Relaxed structures: SrMg2N2

One point defect at a time was put into SrMg2N2: N vacancy; Mg vacancy; Sr interstitial. The perfect cell has 30 atoms. Its lattice was held, and the atoms relaxed.

A neutral N vacancy in SrMg2N2 (P-3m1), 30-atom cell, spin-polarized, relaxed in PBE (VASP):
{"group": "P31m", "cell": {"a": 6.304, "c": 12.794}, "sites": [["Mg", "1a", 0, 0, 0.0719], ["Mg", "1a", 0, 0, 0.5669], ["Mg", "2b", "1/3", "2/3", 0.0702], ["Mg", "2b", "1/3", "2/3", 0.5617], ["Mg", "3c", 0, 0.6505, 0.937], ["Mg", "3c", 0, 0.6685, 0.4338], ["N", "1a", 0, 0, 0.3896], ["N", "2b", "1/3", "2/3", 0.3888], ["N", "2b", "1/3", "2/3", 0.892], ["N", "3c", 0, 0.6637, 0.6068], ["N", "3c", 0, 0.6662, 0.1111], ["Sr", "3c", 0, 0.3336, 0.2527], ["Sr", "3c", 0, 0.344, 0.7441]]}

A neutral Mg vacancy in SrMg2N2 (P-3m1), 30-atom cell, spin-polarized, relaxed in PBE (VASP):
{"group": "P31m", "cell": {"a": 6.304, "c": 12.794}, "sites": [["Mg", "1a", 0, 0, 0.0667], ["Mg", "2b", "1/3", "2/3", 0.065], ["Mg", "2b", "1/3", "2/3", 0.5628], ["Mg", "3c", 0, 0.6644, 0.9311], ["Mg", "3c", 0, 0.6991, 0.4462], ["N", "1a", 0, 0, 0.3717], ["N", "1a", 0, 0, 0.8883], ["N", "2b", "1/3", "2/3", 0.3947], ["N", "2b", "1/3", "2/3", 0.8883], ["N", "3c", 0, 0.6349, 0.6144], ["N", "3c", 0, 0.6656, 0.1076], ["Sr", "3c", 0, 0.3191, 0.741], ["Sr", "3c", 0, 0.3394, 0.255]]}

A neutral Sr interstitial in SrMg2N2 (P-3m1), 30-atom cell, spin-polarized, relaxed in PBE (VASP):
{"group": "P-31m", "cell": {"a": 6.304, "c": 12.794}, "sites": [["Mg", "6k", 0, 0.3318, 0.9375], ["Mg", "6k", 0, 0.3751, 0.4158], ["N", "6k", 0, 0.3152, 0.6166], ["N", "6k", 0, 0.3346, 0.1061], ["Sr", "1b", 0, 0, 0.5], ["Sr", "2e", 0, 0, 0.2402], ["Sr", "4h", "1/3", "2/3", 0.233]]}
